Ba2Si3 (Cmcm)

Ba2Si3 was modelled from Sr2Si3 (Cmcm) by replacing Sr by Ba.

How was it computed?
We optimised the atoms and lattice with plane-wave r2SCAN in VASP, keeping the symmetry. We then ran the hybrid HSE06 (VASP) on the result. For comparison we relaxed it with PBEsol (Quantum ESPRESSO) and the machine-learned potential PET-OMat-S.

Computing times, on virtual CPUs of a shared AMD EPYC server
Method | k-points | One run
r2SCAN (VASP) | 8×7×7 | not given
r2SCAN (GPAW) | 8×7×7 | 17 min on 8 CPUs
PBEsol (Quantum ESPRESSO) | 8×7×7 | not given
HSE06 (VASP) | 8×6×6 | not given
HSE12s (VASP) | 8×6×6 | not given
PET-OMat-S | n/a | 1 s on 1 CPU
One run is the wall time to compute the 10-atom cell from scratch, at fixed geometry with those k-points, plus any analysis of its bands, orbitals and charges, which differs between methods. HSE06 (VASP) takes its exact exchange from every second k-point along each axis.

HSE06 tends to make a metal's bands too wide and its moments too large, so a GGA is often nearer to measurement. The density of states is a broadened average over interpolated bands, and can be 20% or more from the value at the Fermi level itself.

What does the calculation predict?
Property | r2SCAN | HSE06 | PBEsol | PET-OMat-S
Formation energy (eV/atom) | −0.468 | n/a | −0.465 | −0.375
Volume per atom (Å³) | 27.43 | n/a | 26.43 | 27.77
Density of states within 0.4 eV of E_F (states/eV per atom) | 0.46 | 0.38 | 0.48 | n/a

It has no band gap in r2SCAN, and the states at the Fermi level are mainly Si p and Ba d. It has none in HSE06 or HSE12s either.

What is known of its stability?
At 0 K, PET-OMat-S finds it unstable, with imaginary vibration at the zone centre (down to 81i cm⁻¹).

Where are the atoms?
Orthorhombic, Cmcm (No. 63), with a = 5.114 Å, b = 26.241 Å, c = 4.088 Å
Si 4c (0, 0.6142, 1/4), 4c (0, 0.5229, 1/4), 4c (0, 0.3363, 1/4)
Ba 4c (0, 0.0691, 3/4), 4c (0, 0.2014, 1/4)